Relaxed structures from a DFT study of interstitial O in Si3N4 (P63/m)

They can include metastable forms and reference structures, such as a clean host or a free molecule. Learned potentials proposed many of the starting structures, and made any amorphous part.

A periodic cell (N96OSi72, charge -2), relaxed in r2SCAN:
169
Lattice="0 13.1731 0 11.4083 6.5866 0 -3.8028 6.5866 -11.6244" pbc="T T T"
N -2.415 8.598 -10.869
N 1.03 11.011 -10.889
N 3.815 10.992 -10.908
Si -2.205 11.666 -10.894
Si 5.41 11.661 -10.915
Si 2.429 12.028 -10.909
N -2.401 13.386 -10.889
N 5.222 13.387 -10.907
N 1.375 15.149 -10.894
Si -0.214 15.856 -10.904
Si 7.403 15.859 -10.895
N -2.774 17.583 -10.916
N -0.006 17.572 -10.892
N 4.81 17.59 -10.904
N 7.604 17.58 -10.898
Si 1.585 18.243 -10.906
Si -1.379 18.631 -10.948
Si 6.215 18.61 -10.905
N 1.424 19.969 -10.895
N 5.178 21.739 -10.895
Si 3.596 22.448 -10.905
N -1.411 6.384 -9.459
N 2.791 8.765 -9.45
N 6.245 11.208 -9.463
N 2.404 12.974 -9.457
Si 5.191 14.333 -9.454
Si 7.83 23.678 -9.464
Si -1.586 8.109 -9.44
N 0.008 8.786 -9.432
Si 0.219 10.503 -9.443
N -1.364 11.216 -9.44
Si -2.414 14.335 -9.442
Si 2.211 14.696 -9.44
N -1.011 15.351 -9.441
N 3.806 15.371 -9.447
N 6.589 15.361 -9.445
Si 4.011 17.088 -9.447
N 2.426 17.788 -9.448
N 6.193 19.556 -9.446
Si 1.387 20.916 -9.448
Si 6.021 21.283 -9.449
N 7.612 21.961 -9.444
Si -1.374 5.436 -8.006
N -2.422 8.561 -7.987
Si 3.603 9.257 -7.999
N 1.03 11.001 -7.993
N 3.818 10.972 -8.027
Si -2.198 11.66 -7.987
Si 5.41 11.652 -8.008
Si 2.438 12.015 -8.013
N -2.384 13.384 -7.988
N 5.234 13.379 -8.01
N 1.38 15.133 -7.978
Si -0.202 15.846 -7.986
Si 7.405 15.857 -7.995
N 0.006 17.565 -7.993
N 4.822 17.582 -7.992
N 7.617 17.573 -7.998
Si 1.596 18.239 -7.992
Si 6.225 18.601 -7.993
N 1.406 19.964 -7.996
N 5.188 21.724 -7.993
N 8.637 24.168 -8.006
N 2.794 8.737 -6.556
Si 7.832 10.492 -6.551
N 6.257 11.192 -6.57
N 2.438 12.949 -6.572
N 6.586 15.374 -6.556
N -1.406 6.384 -6.546
Si 1.376 7.744 -6.544
Si -1.591 8.113 -6.533
N 0.002 8.798 -6.537
Si 0.236 10.519 -6.523
N -1.361 11.213 -6.533
Si 5.206 14.325 -6.55
Si 2.217 14.667 -6.508
N -1.023 15.364 -6.537
N 3.81 15.356 -6.543
Si 4.014 17.072 -6.532
N 2.431 17.788 -6.539
N 6.2 19.541 -6.539
Si 9 20.917 -6.532
Si 6.026 21.266 -6.54
N 7.614 21.948 -6.544
N 3.868 10.906 -5.188
N 0.005 4.391 -5.09
Si 1.596 5.073 -5.081
Si -1.38 5.428 -5.09
N 1.399 6.797 -5.096
N 5.19 8.515 -5.09
Si 3.612 9.222 -5.1
N 1.066 11.02 -5.079
N 8.618 11 -5.089
Si 5.424 11.647 -5.108
Si 2.542 11.995 -5.114
N 5.318 13.371 -5.132
N 1.344 15.08 -5.079
N 8.965 15.144 -5.089
Si -0.198 15.838 -5.074
Si 7.367 15.841 -5.074
N 4.812 17.569 -5.078
N 7.604 17.563 -5.088
Si 9.197 18.243 -5.081
Si 6.211 18.592 -5.079
N 9.03 19.973 -5.078
N 2.965 12.952 -3.782
N -0.006 8.782 -3.658
N -1.016 2.218 -3.61
N 2.437 4.662 -3.637
N 6.194 6.377 -3.631
Si 1.38 7.745 -3.635
Si 6.013 8.104 -3.623
N 2.792 8.748 -3.647
N 7.609 8.779 -3.633
Si 0.227 10.508 -3.633
Si 7.795 10.502 -3.633
N 6.209 11.193 -3.631
N 9.979 12.972 -3.643
Si 5.063 14.284 -3.647
Si 2.022 14.465 -3.55
Si 9.813 14.7 -3.641
N 3.717 15.346 -3.623
N 6.534 15.341 -3.64
Si 3.979 17.029 -3.625
N 10.03 17.77 -3.643
Si 9.012 20.929 -3.622
O 0.891 13.262 -2.914
Si 2.178 12.218 -2.323
Si -0.175 2.706 -2.157
N -0.026 4.433 -2.171
Si 1.588 5.055 -2.178
Si 6.22 5.422 -2.186
N 1.399 6.795 -2.181
N 5.159 8.574 -2.184
Si 3.56 9.332 -2.183
N 1.063 10.852 -2.176
N 3.723 11.024 -2.168
N 8.602 11.011 -2.183
Si 5.313 11.654 -2.185
Si 10.002 12.033 -2.185
N 5.263 13.386 -2.163
N 8.967 15.143 -2.19
Si 7.369 15.841 -2.203
N 4.816 17.582 -2.183
N 7.609 17.562 -2.187
Si 9.208 18.243 -2.191
N 9.004 19.969 -2.179
N 1.487 15.448 -2.106
Si 4.021 3.927 -0.723
N 2.453 4.672 -0.711
N 6.191 6.386 -0.737
Si 1.382 7.741 -0.729
Si 8.993 7.755 -0.735
Si 6 8.116 -0.737
N -0.014 8.763 -0.713
N 2.785 8.752 -0.722
N 7.6 8.787 -0.729
N 10.393 8.776 -0.719
Si 0.223 10.475 -0.744
Si 7.791 10.508 -0.736
N 6.204 11.195 -0.734
N 2.382 13.026 -0.735
N 9.968 12.975 -0.727
Si 5.196 14.331 -0.732
Si 9.801 14.697 -0.732
Si 2.223 14.759 -0.718
N 3.834 15.389 -0.68
N 6.595 15.361 -0.724
N 10.046 17.789 -0.739

A periodic cell (N96OSi72), relaxed in r2SCAN:
169
Lattice="0 13.1731 0 11.4083 6.5866 0 -3.8028 6.5866 -11.6244" pbc="T T T"
N -2.432 8.549 -10.9
N 1.013 10.997 -10.899
N 3.803 10.972 -10.897
Si 5.394 11.65 -10.897
Si -2.205 11.656 -10.895
Si 2.42 12.009 -10.895
N -2.368 13.381 -10.892
N 5.22 13.377 -10.896
N 1.374 15.135 -10.896
Si -0.209 15.849 -10.896
Si 7.397 15.849 -10.894
N -2.787 17.596 -10.899
N -0.007 17.567 -10.891
N 4.823 17.597 -10.893
N 7.617 17.556 -10.877
Si 1.581 18.24 -10.888
Si -1.384 18.61 -10.899
Si 6.254 18.61 -10.888
N 1.412 19.963 -10.898
N 5.185 21.733 -10.89
Si 3.597 22.427 -10.898
Si 7.817 23.671 -9.451
N -1.405 6.383 -9.447
Si -1.59 8.106 -9.447
N 0.002 8.781 -9.446
N 2.789 8.759 -9.444
Si 0.211 10.497 -9.444
N -1.372 11.201 -9.44
N 6.232 11.201 -9.445
N 2.397 12.966 -9.446
Si -2.412 14.328 -9.443
Si 5.187 14.329 -9.443
Si 2.212 14.69 -9.443
N 6.589 15.348 -9.442
N -1.015 15.354 -9.441
N 3.805 15.373 -9.448
Si 4.017 17.092 -9.431
N 2.429 17.79 -9.441
N 6.201 19.551 -9.43
Si 1.385 20.914 -9.445
Si 6.02 21.275 -9.438
N 7.612 21.953 -9.443
Si -1.379 5.432 -7.999
N -2.426 8.555 -7.995
Si 3.597 9.261 -7.992
N 1.02 10.997 -7.992
N 3.805 10.978 -7.994
Si -2.208 11.653 -7.99
Si 5.394 11.655 -7.995
Si 2.422 12.017 -7.992
N -2.39 13.379 -7.988
N 5.213 13.38 -7.992
N 1.377 15.142 -7.991
Si 7.399 15.846 -7.989
Si -0.206 15.85 -7.99
N 0.002 17.566 -7.993
N 4.824 17.584 -7.981
N 7.609 17.563 -7.984
Si 1.594 18.241 -7.987
Si 6.229 18.603 -7.982
N 1.415 19.966 -7.993
N 5.181 21.729 -7.987
N 8.625 24.173 -8
Si 7.819 10.506 -6.551
N -1.405 6.378 -6.55
Si 1.391 7.741 -6.539
Si -1.586 8.103 -6.544
N 0.006 8.779 -6.54
N 2.789 8.766 -6.54
Si 0.212 10.497 -6.539
N -1.373 11.2 -6.538
N 6.231 11.204 -6.542
N 2.397 12.969 -6.542
Si 5.187 14.327 -6.536
Si 2.212 14.691 -6.538
N -1.017 15.349 -6.538
N 6.591 15.344 -6.536
N 3.804 15.367 -6.538
Si 4.013 17.083 -6.531
N 2.431 17.788 -6.538
N 6.201 19.552 -6.53
Si 8.991 20.915 -6.538
Si 6.016 21.276 -6.535
N 7.609 21.96 -6.533
N 0.01 4.383 -5.102
Si 1.597 5.069 -5.084
Si -1.352 5.438 -5.093
N 1.436 6.795 -5.089
N 5.177 8.549 -5.084
Si 3.593 9.262 -5.085
N 1.015 11.01 -5.089
N 3.796 10.98 -5.093
N 8.625 11.011 -5.089
Si 5.383 11.653 -5.094
Si 2.419 12.023 -5.088
N 5.213 13.376 -5.084
N 1.371 15.134 -5.085
N 8.987 15.147 -5.092
Si -0.208 15.849 -5.087
Si 7.4 15.841 -5.082
N 4.816 17.583 -5.078
N 7.606 17.559 -5.083
Si 9.198 18.236 -5.087
Si 6.223 18.596 -5.081
N 9.024 19.963 -5.086
Si 7.761 10.456 -3.704
N 10.15 13.004 -3.688
N -1.032 2.196 -3.629
N 2.413 4.61 -3.624
N 6.196 6.365 -3.626
Si 1.386 7.744 -3.633
Si 6 8.083 -3.63
N 0.019 8.804 -3.636
N 2.79 8.767 -3.633
N 7.601 8.755 -3.637
Si 0.217 10.514 -3.633
N 6.2 11.163 -3.645
N 2.394 12.971 -3.634
Si 5.186 14.324 -3.629
Si 2.208 14.696 -3.63
Si 9.845 14.707 -3.648
N 6.594 15.338 -3.63
N 3.802 15.367 -3.631
Si 4.002 17.085 -3.626
N 10.035 17.793 -3.632
Si 8.997 20.904 -3.633
Si -0.217 2.712 -2.179
N -0.055 4.431 -2.178
Si 1.558 5.074 -2.178
Si 6.225 5.411 -2.176
N 1.427 6.802 -2.178
N 5.175 8.544 -2.178
Si 3.593 9.262 -2.178
N 1.019 11.018 -2.181
N 3.803 10.978 -2.179
N 8.532 10.967 -2.179
Si 5.397 11.65 -2.179
Si 2.428 12.024 -2.181
Si 9.978 12.15 -2.178
O 8.199 12.443 -2.181
N 5.199 13.371 -2.179
N 9.008 15.131 -2.179
N 1.364 15.16 -2.18
Si 7.412 15.823 -2.179
N 7.609 17.546 -2.178
N 4.816 17.58 -2.177
Si 9.195 18.232 -2.179
N 9.019 19.96 -2.179
Si 4.002 3.912 -0.727
N 2.413 4.61 -0.731
N 6.196 6.365 -0.727
Si 1.386 7.744 -0.724
Si 8.998 7.731 -0.725
Si 6 8.083 -0.726
N 0.019 8.804 -0.723
N 2.79 8.767 -0.723
N 7.601 8.754 -0.72
N 10.377 8.783 -0.728
Si 0.217 10.514 -0.73
Si 7.762 10.455 -0.654
N 6.201 11.164 -0.712
N 2.394 12.972 -0.728
N 10.149 13.004 -0.668
Si 5.186 14.325 -0.729
Si 2.208 14.696 -0.729
Si 9.845 14.707 -0.709
N 6.594 15.338 -0.727
N 3.802 15.367 -0.727
N 10.034 17.793 -0.726

A periodic cell (N96OSi72, charge +2), relaxed in r2SCAN:
169
Lattice="0 13.1731 0 11.4083 6.5866 0 -3.8028 6.5866 -11.6244" pbc="T T T"
Si -1.908 11.807 -11.071
O 7.084 17.408 -10.969
N -2.434 8.526 -10.867
N 1.094 10.946 -10.899
N 3.823 10.969 -10.902
Si 5.406 11.642 -10.896
Si 2.456 12.013 -10.9
N -2.384 13.423 -10.917
N 5.186 13.364 -10.892
N 1.358 15.12 -10.904
Si 7.35 15.629 -10.883
Si -0.212 15.851 -10.896
N -2.786 17.59 -10.893
N -0.01 17.562 -10.889
N 4.634 17.631 -10.877
Si 1.575 18.232 -10.894
Si -1.383 18.6 -10.884
Si 5.907 18.72 -10.861
N 1.421 19.955 -10.896
N 5.177 21.738 -10.883
Si 3.586 22.436 -10.891
N -1.38 11.207 -9.553
N -0.002 8.766 -9.452
Si 0.233 10.47 -9.475
N 2.393 12.957 -9.452
N -1.405 6.365 -9.423
Si -1.582 8.08 -9.412
N 2.789 8.749 -9.441
N 6.233 11.201 -9.439
Si 5.136 14.293 -9.426
Si -2.414 14.351 -9.439
Si 2.185 14.672 -9.446
N 6.57 15.283 -9.42
N -1.015 15.359 -9.437
N 3.777 15.352 -9.443
Si 3.93 17.062 -9.409
N 2.366 17.765 -9.421
N 6.151 19.566 -9.428
Si 1.389 20.902 -9.442
Si 6.014 21.314 -9.427
N 7.609 21.958 -9.449
Si 7.818 23.68 -9.438
Si -2.216 11.655 -8.054
N 7.599 17.549 -8.097
Si -1.389 5.421 -7.966
N -2.423 8.547 -7.975
Si 3.591 9.257 -7.989
N 1.002 10.998 -8.017
N 3.797 10.969 -7.995
Si 5.39 11.638 -7.982
Si 2.416 12.009 -7.998
N -2.387 13.378 -8.009
N 5.191 13.36 -7.977
N 1.366 15.128 -7.988
Si -0.208 15.845 -7.977
Si 7.398 15.825 -7.985
N 4.804 17.57 -8.002
Si 1.566 18.241 -7.972
Si 6.208 18.585 -7.991
N 1.405 19.963 -7.988
N 5.183 21.74 -7.981
N 8.621 24.166 -7.981
N -0.014 17.558 -7.938
Si 0.204 10.499 -6.558
N -1.387 11.199 -6.589
N 6.212 19.544 -6.554
N -1.397 6.369 -6.508
Si 1.385 7.747 -6.545
Si -1.582 8.095 -6.521
N 0.001 8.781 -6.541
N 2.788 8.758 -6.539
Si 7.818 10.492 -6.53
N 6.236 11.193 -6.533
N 2.389 12.957 -6.545
Si 5.184 14.319 -6.533
Si 2.212 14.678 -6.542
N 6.59 15.343 -6.538
N -1.009 15.353 -6.517
N 3.801 15.361 -6.539
Si 4.008 17.074 -6.541
N 2.423 17.784 -6.534
Si 9 20.912 -6.54
Si 6.024 21.274 -6.538
N 7.617 21.947 -6.537
Si 1.609 5.082 -5.09
Si -1.373 5.422 -5.057
N 1.409 6.797 -5.089
N 5.187 8.548 -5.089
Si 3.606 9.261 -5.095
N 1.017 10.998 -5.106
N 3.812 10.976 -5.087
N 8.637 10.993 -5.072
Si 5.403 11.649 -5.084
Si 2.426 12.01 -5.093
N 5.223 13.372 -5.083
N 1.389 15.139 -5.078
N 8.987 15.118 -5.069
Si -0.188 15.84 -5.068
Si 7.407 15.836 -5.086
N 4.844 17.575 -5.113
N 7.621 17.554 -5.115
Si 9.21 18.239 -5.113
Si 6.244 18.598 -5.101
N 9.042 19.968 -5.087
N 0.021 4.388 -4.957
N 2.488 4.633 -3.658
N 6.225 6.379 -3.653
Si 1.385 7.777 -3.663
Si 4.08 17.053 -3.66
N 10.046 17.793 -3.656
N -0.998 2.196 -3.595
Si 6.022 8.101 -3.639
N 0.002 8.793 -3.636
N 2.792 8.77 -3.644
N 7.618 8.784 -3.625
Si 0.218 10.51 -3.648
Si 7.822 10.496 -3.629
N 6.244 11.203 -3.626
N 10.038 12.947 -3.582
N 2.395 12.96 -3.636
Si 5.206 14.316 -3.635
Si 2.24 14.677 -3.641
Si 9.829 14.696 -3.618
N 6.606 15.334 -3.635
N 3.821 15.355 -3.639
Si 8.99 20.912 -3.632
Si 1.823 5.198 -2.218
Si 6.285 5.427 -2.209
N 1.399 6.839 -2.198
N 5.174 8.542 -2.189
Si 3.599 9.267 -2.192
N 1.018 11.007 -2.186
N 3.797 10.979 -2.189
Si 5.379 11.652 -2.191
Si 2.423 12.019 -2.18
N 5.22 13.374 -2.18
N 1.424 15.145 -2.167
N 8.985 15.137 -2.172
Si 7.399 15.847 -2.184
N 4.957 17.5 -2.246
N 7.648 17.553 -2.188
Si 9.224 18.231 -2.196
N 9.006 19.951 -2.193
Si -0.17 2.561 -2.14
N 8.651 10.976 -2.149
Si 9.975 12.066 -2.115
N 0.128 4.403 -1.753
Si 4.186 3.878 -0.774
N 2.781 4.858 -0.848
N 6.205 6.36 -0.742
Si 8.937 7.696 -0.733
Si 1.38 7.802 -0.744
Si 5.989 8.08 -0.733
N 10.391 8.661 -0.731
N -0.005 8.805 -0.73
N 2.788 8.781 -0.735
N 7.587 8.764 -0.727
Si 0.218 10.525 -0.729
Si 7.748 10.472 -0.73
N 6.189 11.184 -0.74
N 2.4 12.966 -0.715
N 9.955 12.994 -0.677
Si 5.204 14.309 -0.725
Si 2.247 14.683 -0.706
Si 9.813 14.748 -0.712
N 6.596 15.344 -0.726
N 3.825 15.369 -0.721
N 10.046 17.802 -0.73
N 0.54 4.337 -0.301

A periodic cell (N96OSi72, charge -1, atomic moments summing to 0.8 μB), relaxed in r2SCAN:
169
Lattice="0 13.1731 0 11.4083 6.5866 0 -3.8028 6.5866 -11.6244" pbc="T T T"
N 1.238 19.921 -10.965
N -2.399 8.559 -10.888
N 1.019 11.007 -10.909
N 3.818 11.01 -10.931
Si -2.196 11.64 -10.888
Si 5.405 11.671 -10.901
Si 2.42 12.023 -10.904
N -2.389 13.368 -10.897
N 5.223 13.396 -10.897
N 1.373 15.133 -10.901
Si -0.218 15.828 -10.898
Si 7.422 15.84 -10.893
N -0.023 17.534 -10.91
N -2.787 17.571 -10.9
N 4.819 17.583 -10.897
N 7.613 17.559 -10.899
Si 1.558 18.23 -10.919
Si -1.383 18.603 -10.898
Si 6.226 18.601 -10.892
N 5.198 21.776 -10.903
Si 3.603 22.464 -10.899
O 3.289 20.097 -9.53
Si 1.659 20.762 -9.459
N -1.438 6.361 -9.444
Si -1.503 8.098 -9.446
N 0.1 8.713 -9.447
N 2.728 9.02 -9.437
Si 0.255 10.421 -9.446
N -1.348 11.17 -9.444
N 6.237 11.222 -9.445
N 2.401 12.971 -9.447
Si -2.434 14.318 -9.444
Si 5.192 14.348 -9.447
Si 2.215 14.695 -9.446
N -1.021 15.326 -9.444
N 6.603 15.35 -9.445
N 3.803 15.38 -9.447
Si 3.993 17.108 -9.446
N 2.374 17.747 -9.45
N 6.238 19.552 -9.446
Si 5.993 21.272 -9.446
N 7.598 21.949 -9.443
Si 7.812 23.665 -9.446
Si -1.386 5.429 -7.992
N -2.397 8.559 -8.001
Si 3.604 9.305 -7.982
N 1.02 11.009 -7.984
N 3.82 11.018 -7.957
Si -2.196 11.641 -8.002
Si 5.408 11.676 -7.99
Si 2.419 12.027 -7.988
N -2.388 13.369 -7.991
N 5.227 13.398 -7.995
N 1.373 15.136 -7.992
Si -0.216 15.834 -7.992
Si 7.423 15.839 -7.998
N -0.019 17.543 -7.982
N 4.818 17.587 -7.995
N 7.614 17.559 -7.991
Si 1.567 18.231 -7.977
Si 6.227 18.602 -7.999
N 5.189 21.765 -7.988
N 8.622 24.157 -7.99
N 1.298 6.756 -7.939
N -1.433 6.378 -6.533
Si 1.363 7.739 -6.546
Si -1.586 8.107 -6.54
N -0.004 8.794 -6.515
N 2.78 8.764 -6.544
Si 0.213 10.504 -6.539
Si 7.818 10.494 -6.538
N -1.373 11.208 -6.535
N 6.242 11.215 -6.537
N 2.391 12.975 -6.531
Si 5.193 14.338 -6.543
Si 2.212 14.697 -6.538
N -1.017 15.336 -6.534
N 6.602 15.348 -6.542
N 3.807 15.371 -6.541
Si 4.011 17.089 -6.543
N 2.421 17.771 -6.531
N 6.195 19.555 -6.544
Si 8.987 20.906 -6.539
Si 6.011 21.282 -6.546
N 7.607 21.95 -6.534
N -0.003 4.394 -5.081
Si 1.591 5.071 -5.085
Si -1.388 5.432 -5.085
N 1.41 6.795 -5.078
N 5.176 8.556 -5.089
Si 3.587 9.258 -5.091
N 1.018 11.003 -5.081
N 3.803 10.977 -5.081
N 8.625 10.989 -5.082
Si 5.395 11.656 -5.089
Si 2.421 12.02 -5.084
N 5.215 13.382 -5.093
N 1.373 15.145 -5.085
N 8.981 15.144 -5.083
Si -0.211 15.85 -5.086
Si 7.4 15.849 -5.085
N 4.82 17.588 -5.088
N 7.606 17.566 -5.085
Si 9.198 18.24 -5.087
Si 6.224 18.606 -5.092
N 9.013 19.964 -5.082
N -1.018 2.176 -3.631
N 2.426 4.618 -3.631
N 6.198 6.382 -3.639
Si 1.38 7.741 -3.631
Si 6.012 8.106 -3.637
N -0.001 8.781 -3.627
N 2.784 8.76 -3.633
N 7.604 8.782 -3.631
Si 0.208 10.497 -3.634
Si 7.813 10.498 -3.631
N 6.231 11.206 -3.636
N 2.391 12.97 -3.632
N 9.991 12.967 -3.63
Si 5.184 14.33 -3.639
Si 2.211 14.695 -3.633
Si 9.815 14.693 -3.63
N 6.587 15.348 -3.634
N 3.803 15.371 -3.645
Si 4.011 17.087 -3.636
N 10.032 17.791 -3.632
Si 8.987 20.916 -3.632
Si -0.208 2.676 -2.178
N -0.003 4.394 -2.18
Si 1.591 5.067 -2.177
Si 6.225 5.431 -2.185
N 1.405 6.789 -2.18
N 5.177 8.557 -2.185
Si 3.592 9.261 -2.18
N 1.019 10.988 -2.184
N 3.799 10.979 -2.181
N 8.621 10.999 -2.178
Si 5.392 11.659 -2.184
Si 2.414 12.018 -2.179
Si 10.023 12.02 -2.175
N 5.208 13.382 -2.194
N 1.373 15.145 -2.184
N 8.978 15.142 -2.177
Si 7.387 15.838 -2.17
N 4.82 17.592 -2.187
N 7.604 17.559 -2.182
Si 9.196 18.24 -2.178
N 9.015 19.967 -2.179
N 3.793 15.381 -0.76
Si 4.014 3.916 -0.73
N 2.429 4.622 -0.729
N 6.196 6.386 -0.738
Si 1.381 7.732 -0.725
Si 8.993 7.749 -0.726
Si 6.014 8.107 -0.73
N 2.786 8.745 -0.733
N 0.004 8.777 -0.73
N 7.607 8.783 -0.729
N 10.402 8.76 -0.723
Si 0.212 10.494 -0.727
Si 7.811 10.502 -0.724
N 6.223 11.189 -0.736
N 2.361 12.964 -0.734
N 9.995 12.969 -0.722
Si 5.155 14.322 -0.726
Si 2.211 14.692 -0.726
Si 9.816 14.697 -0.72
N 6.581 15.339 -0.715
N 10.043 17.801 -0.73

A periodic cell (N96OSi72, charge +1, atomic moments summing to 0.8 μB), relaxed in r2SCAN:
169
Lattice="0 13.1731 0 11.4083 6.5866 0 -3.8028 6.5866 -11.6244" pbc="T T T"
N 7.648 18.011 -11.051
N -2.379 8.429 -10.908
N 1.016 11.001 -10.9
N 3.787 10.971 -10.899
Si 5.378 11.632 -10.898
Si -2.022 11.828 -10.936
Si 2.419 12.024 -10.901
N 5.146 13.347 -10.899
N -2.287 13.499 -10.908
N 1.37 15.141 -10.898
Si -0.203 15.861 -10.895
N -2.789 17.618 -10.896
N 0.012 17.569 -10.894
N 4.803 17.626 -10.919
Si 1.598 18.243 -10.899
Si -1.364 18.605 -10.897
Si 6.048 18.803 -10.946
N 1.421 19.965 -10.898
N 5.189 21.766 -10.898
Si 3.587 22.434 -10.899
Si 7.38 15.341 -10.828
O 7.33 16.927 -10.343
N -1.387 11.217 -9.47
N 3.805 15.365 -9.452
Si 4.011 17.081 -9.451
N -1.376 6.362 -9.43
Si -1.546 8.075 -9.424
N 0.017 8.782 -9.45
Si 0.214 10.495 -9.449
N 6.218 11.212 -9.437
N 2.387 12.969 -9.447
Si 5.103 14.229 -9.399
Si -2.4 14.383 -9.426
Si 2.202 14.694 -9.443
N -1.005 15.389 -9.426
N 2.432 17.787 -9.445
N 6.151 19.59 -9.431
Si 1.396 20.907 -9.445
Si 6.019 21.332 -9.434
N 2.794 21.921 -9.449
N 7.613 21.982 -9.445
Si 7.813 23.704 -9.442
N 6.638 14.981 -9.338
Si -1.372 5.423 -7.977
N -2.391 8.568 -7.993
Si 3.584 9.247 -7.99
N 1.005 11.001 -7.999
N 3.778 10.954 -7.995
Si -2.23 11.649 -7.998
Si 5.366 11.621 -7.973
Si 2.414 12.017 -7.992
N -2.406 13.38 -8.005
N 1.378 15.144 -7.987
Si 7.401 15.774 -7.976
Si -0.198 15.858 -7.971
N 7.586 17.53 -7.98
N 0.012 17.567 -7.963
N 4.824 17.56 -8.002
Si 1.6 18.242 -7.987
Si 6.211 18.592 -7.99
N 1.415 19.964 -7.992
N 5.183 21.752 -7.984
N 8.622 24.181 -7.986
N 5.083 13.32 -7.936
N -1.384 11.203 -6.552
N -1.402 6.381 -6.532
Si 1.383 7.738 -6.537
Si -1.579 8.105 -6.534
N 2.787 8.748 -6.539
N 0.007 8.782 -6.538
Si 0.204 10.501 -6.542
Si 7.813 10.499 -6.537
N 6.225 11.193 -6.532
N 2.372 12.963 -6.54
Si 5.16 14.305 -6.519
Si 2.206 14.687 -6.533
N -1.017 15.348 -6.526
N 6.585 15.306 -6.529
N 3.797 15.364 -6.53
Si 4.01 17.076 -6.539
N 2.431 17.792 -6.534
N 6.191 19.55 -6.548
Si 8.989 20.913 -6.538
Si 6.017 21.279 -6.537
N 7.61 21.953 -6.542
Si 1.592 5.068 -5.082
Si -1.385 5.433 -5.083
N 1.406 6.79 -5.084
N 5.178 8.556 -5.089
Si 3.593 9.258 -5.091
N 1.013 10.999 -5.092
N 3.798 10.974 -5.093
N 8.626 10.996 -5.086
Si 5.39 11.647 -5.08
Si 2.417 12.016 -5.091
N 5.201 13.369 -5.066
N 1.371 15.145 -5.08
N 8.981 15.147 -5.093
Si -0.212 15.845 -5.068
Si 7.391 15.84 -5.087
N 4.817 17.581 -5.09
N 7.6 17.56 -5.094
Si 9.193 18.238 -5.092
Si 6.219 18.602 -5.091
N 9.017 19.965 -5.087
N -0.003 4.391 -5.045
N -1.012 2.173 -3.604
N 2.421 4.62 -3.622
N 6.19 6.381 -3.642
Si 1.38 7.749 -3.64
Si 6.016 8.105 -3.641
N 0.001 8.788 -3.636
N 2.786 8.761 -3.637
N 7.607 8.78 -3.637
Si 0.208 10.506 -3.639
Si 7.814 10.494 -3.639
N 6.236 11.201 -3.633
N 2.394 12.968 -3.64
N 9.992 12.974 -3.633
Si 5.183 14.328 -3.627
Si 2.214 14.69 -3.637
Si 9.817 14.707 -3.643
N 6.584 15.347 -3.635
N 3.802 15.37 -3.629
Si 4.011 17.084 -3.637
N 10.032 17.794 -3.639
Si 8.985 20.912 -3.633
Si 1.595 5.086 -2.176
Si 6.222 5.441 -2.188
N 1.398 6.809 -2.173
N 5.18 8.555 -2.188
Si 3.606 9.273 -2.198
N 1.017 11.014 -2.188
N 3.815 10.981 -2.203
N 8.628 10.986 -2.183
Si 5.399 11.658 -2.186
Si 2.433 12.011 -2.197
Si 10 12.038 -2.185
N 5.222 13.38 -2.178
N 1.391 15.146 -2.17
N 8.985 15.211 -2.21
Si 7.384 15.864 -2.191
N 4.835 17.576 -2.192
N 7.595 17.574 -2.182
Si 9.188 18.233 -2.189
N 8.979 19.952 -2.191
Si -0.201 2.649 -2.146
N -0.013 4.393 -2.077
Si 1.396 7.813 -0.753
N 9.889 13.065 -0.79
Si 2.257 14.655 -0.751
Si 9.807 14.786 -0.757
Si 4.047 3.901 -0.74
N 2.478 4.65 -0.746
N 6.186 6.385 -0.731
Si 8.928 7.7 -0.732
Si 6 8.108 -0.731
N 10.406 8.635 -0.711
N 0.004 8.823 -0.734
N 2.797 8.81 -0.742
N 7.596 8.787 -0.724
Si 0.214 10.538 -0.73
Si 7.801 10.499 -0.742
N 6.226 11.203 -0.731
N 2.43 12.944 -0.743
Si 5.204 14.321 -0.727
N 6.598 15.345 -0.732
N 3.822 15.366 -0.729
N 10.027 17.8 -0.729
